Tetragonal LiYO2 from first principles

This crystal was built from LiInO2 (I41md) by replacing In by Y.

VASP relaxed the cell in PBEsol, with PBE PAW potentials (Li_sv, O, Y_sv), a 520 eV cutoff, Gaussian smearing of 0.02 eV. That geometry also served for the hybrid HSE06@PBE (GPAW). A copy was also relaxed with the machine-learned potential MACE-MPA-0+D3(BJ).

Computing times, on virtual CPUs of a shared Intel Xeon server
Method | k-points | One run
PBEsol (VASP) | 8×8×8 | not given
TPSS (VASP) | 8×8×8 | not given
HSE06@PBE (GPAW) | 5×5×5 | 10 min on 4 CPUs
MACE-MPA-0+D3(BJ) | n/a | under 1 s on 1 CPU
One run is the wall time to compute the 8-atom cell from scratch, at fixed geometry with those k-points, plus any analysis of its bands, orbitals and charges, which differs between methods.

A machine-learned potential finds that this structure, once disturbed, distorts and gains at least 17 meV per atom.

The crystal is tetragonal (I41/amd). Its primitive cell in JSON:
{"lattice_angstrom": [[-2.2036, 2.2036, 5.1638], [2.2036, -2.2036, 5.1638], [2.2036, 2.2036, -5.1638]], "species": ["Li", "Li", "O", "O", "O", "O", "Y", "Y"], "fractional": [[0.7575, 0.2575, 0.5], [0.0075, 0.0075, 0.0], [0.4794, 0.9794, 0.5], [0.2855, 0.2855, 0.0], [0.0355, 0.5355, 0.5], [0.7294, 0.7294, 0.0], [0.2575, 0.7575, 0.5], [0.5075, 0.5075, 0.0]]}

Method | Band gap (eV) | Formation energy (eV/atom) | Volume per atom (Å³) | Mean static permittivity
PBEsol | 4.31 | −3.017 | 12.54 | 28.2
HSE06@PBE | 6.04 | n/a | n/a | n/a
MACE-MPA-0+D3(BJ) | n/a | −3.124 | 12.37 | n/a

In PBEsol the gap is nearly direct; the valence edge is mainly O p.

A sample of this composition has been made, with a cell that fits P21/c (Stewner et al., 1971).

At 0 K, PBEsol finds no imaginary vibration at the zone centre, though MACE-MPA-0+D3(BJ) finds it unstable against strain.